Relaxed structures: Sr

In pure Sr, a fraction x of the Sr atoms was replaced by Ba. Every composition used one cell of 4 atoms, and the atoms and the lattice relaxed.

BaSr3 (Fm-3m), relaxed in PBE (CP2K):
{"group": "Fm-3m", "cell": {"a": 9.828}, "sites": [["Ba", "4a", 0, 0, 0], ["Sr", "4b", 0, 0, 0.5], ["Sr", "8c", 0.25, 0.25, 0.25]]}

Ba3Sr (Fm-3m), relaxed in PBE (CP2K):
{"group": "Fm-3m", "cell": {"a": 10.074}, "sites": [["Ba", "4b", 0, 0, 0.5], ["Ba", "8c", 0.25, 0.25, 0.25], ["Sr", "4a", 0, 0, 0]]}
